Computed properties of LaZnSi3 (I-4m2)

LaZnSi3 was modelled from LaZnGa3 (I-4m2) by replacing Ga by Si.

Method
Structure relaxed by PBEsol in a DFT program. Relaxed separately: the hybrid HSE06.

Computing times, on virtual CPUs of a shared AMD EPYC server
Method | k-points | One run
PBEsol | 10×10×10 | 38 s on 1 CPU
r2SCAN | 10×10×10 | 60 s on 1 CPU
HSE06 | 8×8×8 | 60 s on 4 CPUs
One run is the wall time to compute the 5-atom cell from scratch, at fixed geometry with those k-points, plus any analysis of its bands, orbitals and charges, which differs between methods.

A machine-learned potential finds that this structure, once disturbed, distorts and gains at least 10 meV per atom. PBEsol: This metal's shear constants change too much with the k-mesh or smearing to give. The plasma energy is the unscreened one, from the bands' slopes on the Fermi surface, which was sampled on a fine grid of its own, and not on the k-mesh. It is not the plasmon's energy, which is shifted by transitions between bands. Among metals that have been measured, Drude fits to optical data mostly come within 10% of such values for simple and noble metals. They are up to about 40% lower for transition metals and their compounds, and lower still for strongly correlated ones. The mean over directions is a root mean square. The product ρλ of resistivity and mean free path follows from the Fermi surface alone, which was sampled on a fine grid of its own, and not on the k-mesh. It assumes one mean free path λ for all electrons, and gives neither ρ nor λ by itself. The smaller it is, the less resistivity a thin film's or wire's surfaces add. As a guide to real films it is rough: among metals that have been measured, fits to resistivity against thickness match it for some, and are larger for most, at times tenfold. The mean over directions is a harmonic one. HSE06 tends to make a metal's bands too wide and its moments too large, so a GGA is often nearer to measurement.

Structure
data_LaZnSi3
_symmetry_space_group_name_H-M 'I-4m2'
_symmetry_Int_Tables_number 119
_cell_length_a 4.505
_cell_length_b 4.505
_cell_length_c 9.073
_cell_angle_alpha 90
_cell_angle_beta 90
_cell_angle_gamma 90
loop_
_atom_site_label
_atom_site_fract_x
_atom_site_fract_y
_atom_site_fract_z
Zn1 0 0.5 0.25
Si1 0.5 0 0.25
Si2 0 0 0.3658
La1 0 0 0

Properties
Property | Method and value
Formation energy (eV/atom) | PBEsol gives −0.320, HSE06 gives −0.241
Volume per atom (Å³) | PBEsol gives 18.41, HSE06 gives 19.03
Drude plasma energy (mean over directions), in eV | PBEsol gives 5.15
Resistivity times mean free path, ρλ (mean over directions), in 10⁻¹⁶ Ω m² | PBEsol gives 12.7

It has no band gap in PBEsol. It has none in HSE06 either.

Stability
At 0 K, PBEsol finds no imaginary vibration at the zone centre.